Relaxed structures: InAl3As4

In InAl3As4, every As atom was replaced by N, P or Sb. Each began in the structure of InAl3As4, and the atoms and the lattice relaxed within its symmetry.

InAl3As4 (R3m), relaxed in r2SCAN:
{"group": "R3m", "cell": {"a": 4.088, "c": 40.135}, "sites": [["Al", "3a", 0, 0, 0.25], ["Al", "3a", 0, 0, 0.5023], ["Al", "3a", 0, 0, 0.9976], ["As", "3a", 0, 0, 0.0584], ["As", "3a", 0, 0, 0.3113], ["As", "3a", 0, 0, 0.5636], ["As", "3a", 0, 0, 0.8162], ["In", "3a", 0, 0, 0.7506]]}

InAl3P4 (R3m), relaxed in r2SCAN:
{"group": "R3m", "cell": {"a": 3.946, "c": 38.749}, "sites": [["Al", "3a", 0, 0, 0.25], ["Al", "3a", 0, 0, 0.5024], ["Al", "3a", 0, 0, 0.9975], ["In", "3a", 0, 0, 0.7505], ["P", "3a", 0, 0, 0.0582], ["P", "3a", 0, 0, 0.3113], ["P", "3a", 0, 0, 0.5637], ["P", "3a", 0, 0, 0.8164]]}

InAl3Sb4 (R3m), relaxed in r2SCAN:
{"group": "R3m", "cell": {"a": 4.432, "c": 43.475}, "sites": [["Al", "3a", 0, 0, 0.002], ["Al", "3a", 0, 0, 0.4982], ["Al", "3a", 0, 0, 0.75], ["In", "3a", 0, 0, 0.2495], ["Sb", "3a", 0, 0, 0.1845], ["Sb", "3a", 0, 0, 0.4366], ["Sb", "3a", 0, 0, 0.6884], ["Sb", "3a", 0, 0, 0.9408]]}

InAl3P4 (R3m), held on the lattice of InAl3As4, relaxed in r2SCAN:
{"group": "R3m", "cell": {"a": 4.088, "c": 40.136}, "sites": [["Al", "3a", 0, 0, 0.0023], ["Al", "3a", 0, 0, 0.4975], ["Al", "3a", 0, 0, 0.7498], ["In", "3a", 0, 0, 0.25], ["P", "3a", 0, 0, 0.1838], ["P", "3a", 0, 0, 0.4363], ["P", "3a", 0, 0, 0.6887], ["P", "3a", 0, 0, 0.9416]]}
